Relaxed structures: CdSnZn2Te4

In CdSnZn2Te4, every Cd atom was replaced by Hg or Pb. Each began in the structure of CdSnZn2Te4, and the atoms and the lattice relaxed within its symmetry.

CdSnZn2Te4 (C2/m), relaxed in PBEsol (GPAW):
{"group": "C2/m", "cell": {"a": 13.855, "b": 4.155, "c": 7.158, "beta": 99.91}, "sites": [["Cd", "2d", 0, 0.5, 0.5], ["Sn", "2a", 0, 0, 0], ["Te", "4i", 0.1349, 0, 0.3849], ["Te", "4i", 0.1374, 0.5, 0.8732], ["Zn", "4i", 0.2423, 0.5, 0.2489]]}

HgSnZn2Te4 (C2/m), unstable to distortion according to a learned potential, relaxed in PBEsol (GPAW):
{"group": "C2/m", "cell": {"a": 13.926, "b": 4.148, "c": 7.167, "beta": 99.88}, "sites": [["Hg", "2d", 0, 0.5, 0.5], ["Sn", "2a", 0, 0, 0], ["Te", "4i", 0.1376, 0, 0.3814], ["Te", "4i", 0.1378, 0.5, 0.8783], ["Zn", "4i", 0.2415, 0.5, 0.2492]]}

PbSnZn2Te4 (C2/m), unstable to distortion according to a learned potential, relaxed in PBEsol (GPAW):
{"group": "C2/m", "cell": {"a": 14.185, "b": 4.206, "c": 7.313, "beta": 99.85}, "sites": [["Pb", "2d", 0, 0.5, 0.5], ["Sn", "2a", 0, 0, 0], ["Te", "4i", 0.1401, 0.5, 0.8848], ["Te", "4i", 0.1431, 0, 0.3756], ["Zn", "4i", 0.2479, 0, 0.7484]]}

PbSnZn2Te4 (C2/m), held on the lattice of CdSnZn2Te4, relaxed in r2SCAN (VASP):
{"group": "C2/m", "cell": {"a": 14.069, "b": 4.217, "c": 7.264, "beta": 100.01}, "sites": [["Pb", "2d", 0, 0.5, 0.5], ["Sn", "2a", 0, 0, 0], ["Te", "4i", 0.1394, 0.5, 0.8857], ["Te", "4i", 0.1425, 0, 0.3764], ["Zn", "4i", 0.2483, 0, 0.7491]]}

PbSnZn2Te4 (C2/m), held on the lattice of CdSnZn2Te4, relaxed in PBEsol (GPAW):
{"group": "C2/m", "cell": {"a": 13.855, "b": 4.155, "c": 7.158, "beta": 99.91}, "sites": [["Pb", "2d", 0, 0.5, 0.5], ["Sn", "2a", 0, 0, 0], ["Te", "4i", 0.14, 0.5, 0.8861], ["Te", "4i", 0.1431, 0, 0.376], ["Zn", "4i", 0.2474, 0, 0.7482]]}
